YZn2Ga (Amm2)

The starting structure is a calculated one from the Alexandria database (agm005752030).

The geometry is from r2SCAN (500 eV cutoff) under symmetry constraints. Values from PBEsol and the machine-learned potential PET-OMat-S follow a separate relaxation.

Computing times, on virtual CPUs of a shared AMD EPYC server
Method | k-points | One run
r2SCAN | 6×10×10 | 2.5 min on 1 CPU
PBEsol | 6×10×10 | 93 s on 1 CPU
r2SCAN+SOC | 6×10×10 | 3.5 min on 2 CPUs
HSE06 | 5×8×8 | 1.9 min on 6 CPUs
PET-OMat-S | n/a | under 1 s on 1 CPU
One run is the wall time to compute the 8-atom cell from scratch, at fixed geometry with those k-points, plus any analysis of its bands, orbitals and charges, which differs between methods.

The resistivity is only the part that phonons cause in a perfect, ordered crystal, by the Boltzmann equation with harmonic phonons and no thermal expansion. In tests, half of 74 compounds measured 1.1 to 2 times r2SCAN's value, or 1.2 to 2.1 times PBEsol's, in part from their defects. A quarter measured more, carbides often several times as much, and a few about a third less than was computed. The mean over directions is the inverse of the mean conductivity, and is near a polycrystal's value. The density of states is a broadened average over interpolated bands, and can be 20% or more from the value at the Fermi level itself.

The crystal is orthorhombic (Amm2). Its primitive cell in extended XYZ format, in Å:
8
Lattice="6.505 0 0 0 2.1973 5.0897 0 -2.1973 5.0897" pbc="T T T"
Zn 0 0 3.002
Zn 3.252 0 9.098
Zn 1.242 0 7.323
Zn 5.263 0 7.323
Ga 1.973 0 4.896
Ga 4.532 0 4.896
Y 0 0 10.172
Y 3.252 0 1.953

Property | r2SCAN | PBEsol | PET-OMat-S
Formation energy (eV/atom) | −0.500 | −0.475 | −0.455
Volume per atom (Å³) | 18.19 | 17.72 | 18.65
Resistivity from phonons at 300 K (mean over directions), in μΩ cm | 28.8 | 29.4 | n/a
Bulk modulus (GPa) | n/a | 85 | 72
Density of states at E_F (states/eV per atom) | 0.31 | 0.34 | n/a

It has no band gap in r2SCAN. It has none in HSE06 either.

At 0 K, r2SCAN finds no imaginary vibration in a supercell of 144 atoms.